Relaxed structures: Pd9Au2Zn

In Pd9Au2Zn, one Pd atom in 36 (site 2 of 4) was replaced by Ag or Pt. All runs used one cell of 48 atoms, in which the atoms and the lattice relaxed.

Pd9Au2Zn (P4/mmm), relaxed in r2SCAN:
{"group": "P4/mmm", "cell": {"a": 3.948, "c": 11.689}, "sites": [["Au", "2h", 0.5, 0.5, 0.3297], ["Pd", "1a", 0, 0, 0], ["Pd", "2e", 0, 0.5, 0.5], ["Pd", "2g", 0, 0, 0.3289], ["Pd", "4i", 0, 0.5, 0.1585], ["Zn", "1c", 0.5, 0.5, 0]]}

Pd9Au2Zn (P4/mmm), relaxed in PBEsol:
{"group": "P4/mmm", "cell": {"a": 3.913, "c": 11.609}, "sites": [["Au", "2h", 0.5, 0.5, 0.33], ["Pd", "1a", 0, 0, 0], ["Pd", "2e", 0, 0.5, 0.5], ["Pd", "2g", 0, 0, 0.3294], ["Pd", "4i", 0, 0.5, 0.1594], ["Zn", "1c", 0.5, 0.5, 0]]}

Ag substituting for Pd (site 2 of 4) in Pd9Au2Zn (P4/mmm), 1 in 36, relaxed in r2SCAN:
{"group": "Immm", "cell": {"a": 7.9, "b": 7.926, "c": 23.35}, "sites": [["Ag", "2d", 0, 0.5, 0], ["Au", "8m", 0.2487, 0, 0.4147], ["Au", "8m", 0.2497, 0, 0.0854], ["Pd", "2a", 0, 0, 0], ["Pd", "2b", 0, 0.5, 0.5], ["Pd", "2c", 0, 0, 0.5], ["Pd", "4i", 0, 0, 0.1717], ["Pd", "4i", 0, 0, 0.3287], ["Pd", "4j", 0, 0.5, 0.1703], ["Pd", "4j", 0, 0.5, 0.3293], ["Pd", "8l", 0, 0.2487, 0.086], ["Pd", "8l", 0, 0.2503, 0.4143], ["Pd", "8l", 0, 0.2513, 0.25], ["Pd", "8n", 0.2487, 0.2518, 0.5], ["Pd", "16o", 0.25, 0.2501, 0.1708], ["Zn", "8m", 0.2498, 0.5, 0.2499]]}

Ag substituting for Pd (site 2 of 4) in Pd9Au2Zn (P4/mmm), 1 in 36, relaxed in PBEsol:
{"group": "Immm", "cell": {"a": 7.827, "b": 7.851, "c": 23.199}, "sites": [["Ag", "2d", 0, 0.5, 0], ["Au", "8m", 0.249, 0, 0.4149], ["Au", "8m", 0.2499, 0, 0.0852], ["Pd", "2a", 0, 0, 0], ["Pd", "2b", 0, 0.5, 0.5], ["Pd", "2c", 0, 0, 0.5], ["Pd", "4i", 0, 0, 0.1711], ["Pd", "4i", 0, 0, 0.3293], ["Pd", "4j", 0, 0.5, 0.1699], ["Pd", "4j", 0, 0.5, 0.3296], ["Pd", "8l", 0, 0.2485, 0.0857], ["Pd", "8l", 0, 0.2502, 0.4145], ["Pd", "8l", 0, 0.251, 0.25], ["Pd", "8n", 0.2487, 0.2518, 0.5], ["Pd", "16o", 0.25, 0.2499, 0.3296], ["Zn", "8m", 0.2498, 0.5, 0.2499]]}

Pt substituting for Pd (site 2 of 4) in Pd9Au2Zn (P4/mmm), 1 in 36, relaxed in r2SCAN:
{"group": "Immm", "cell": {"a": 7.881, "b": 7.91, "c": 23.395}, "sites": [["Au", "8l", 0, 0.2492, 0.4144], ["Au", "8l", 0, 0.25, 0.085], ["Pd", "2a", 0, 0, 0], ["Pd", "2c", 0, 0, 0.5], ["Pd", "2d", 0, 0.5, 0], ["Pd", "4i", 0, 0, 0.1702], ["Pd", "4i", 0, 0, 0.3295], ["Pd", "4j", 0, 0.5, 0.1707], ["Pd", "4j", 0, 0.5, 0.3289], ["Pd", "8m", 0.2491, 0.5, 0.4146], ["Pd", "8m", 0.2493, 0, 0.25], ["Pd", "8m", 0.2495, 0.5, 0.0855], ["Pd", "8n", 0.2489, 0.2505, 0.5], ["Pd", "16o", 0.2497, 0.25, 0.1709], ["Pt", "2b", 0, 0.5, 0.5], ["Zn", "8l", 0, 0.2499, 0.25]]}

Pt substituting for Pd (site 2 of 4) in Pd9Au2Zn (P4/mmm), 1 in 36, relaxed in PBEsol:
{"group": "Immm", "cell": {"a": 7.815, "b": 7.841, "c": 23.221}, "sites": [["Au", "8l", 0, 0.25, 0.4151], ["Au", "8l", 0, 0.2508, 0.0854], ["Pd", "2b", 0, 0.5, 0.5], ["Pd", "2c", 0, 0, 0.5], ["Pd", "2d", 0, 0.5, 0], ["Pd", "4i", 0, 0, 0.1706], ["Pd", "4i", 0, 0, 0.3297], ["Pd", "4j", 0, 0.5, 0.1701], ["Pd", "4j", 0, 0.5, 0.3301], ["Pd", "8m", 0.2492, 0, 0.0852], ["Pd", "8m", 0.2495, 0.5, 0.25], ["Pd", "8m", 0.2495, 0, 0.4147], ["Pd", "8n", 0.2492, 0.2497, 0], ["Pd", "16o", 0.2497, 0.25, 0.3296], ["Pt", "2a", 0, 0, 0], ["Zn", "8l", 0, 0.25, 0.25]]}
